Crystal record: BaSrZrS4 (I4mm)

The starting structure is a calculated one from the Alexandria database (agm005057900).

HSE06: hybrid DFT (VASP), gave the structure
r2SCAN: meta-GGA DFT (VASP), relaxed for itself
SevenNet-l3i5: machine-learned potential, relaxed for itself

Computing times, on virtual CPUs of a shared Intel Xeon server
Method | k-points | One run
HSE06 (VASP) | 3×3×3 | not given
r2SCAN (VASP) | 6×6×6 | not given
GLLB-SC (GPAW) | 6×6×6 | 4.6 min on 2 CPUs
TASK (GPAW) | 6×6×6 | 15 min on 2 CPUs
B3PW91 (VASP) | 3×3×3 | not given
SevenNet-l3i5 | n/a | under 1 s on 1 CPU
One run is the wall time to compute the 7-atom cell from scratch, at fixed geometry with those k-points, plus any analysis of its bands, orbitals and charges, which differs between methods. Semilocal runs correct the energies, forces and stresses of HSE06 (VASP) for a coarse k-mesh, and a single run's time leaves them out.

A machine-learned potential finds that this structure, once disturbed, distorts and gains at least 20 meV per atom. The formation energy's elemental references include the S8 molecule. The HSE06 k-mesh is coarse, which can put its gap about 0.05 eV off.

The crystal is tetragonal (I4mm). Its primitive cell in extended XYZ format, in Å:
7
Lattice="0 -4.9469 0 -4.9469 0 0 2.4735 -2.4735 -7.7063" pbc="T T T"
S -2.473 -2.473 -0.399
S 0 -4.947 -2.994
S -2.473 -4.947 -5.485
S 0 -2.473 -5.485
Sr -2.473 -2.473 -3.352
Zr 0 -4.947 -5.524
Ba 0 -4.947 -0.002

Zr has 6 S at 2.47 to 2.58 Å.

Band gap (eV): HSE06 gives 1.26, r2SCAN gives 0.81
Formation energy (eV/atom): HSE06 gives −2.037, r2SCAN gives −2.166, SevenNet-l3i5 gives −1.852
Volume per atom (Å³): HSE06 gives 26.94, r2SCAN gives 27.17, SevenNet-l3i5 gives 27.59
Harmonic-mean hole mass (m_e): r2SCAN gives 0.87

In HSE06 the gap is indirect; the conduction edge is mainly Zr d. Local-orbital PBEsol in the program SIESTA disagrees on the band gap, giving 0.26 eV. PBEsol in the program VASP disagrees on the band gap, giving 0.35 eV.

At 0 K, SevenNet-l3i5 finds it unstable, with imaginary vibration at the zone centre (down to 48i cm⁻¹).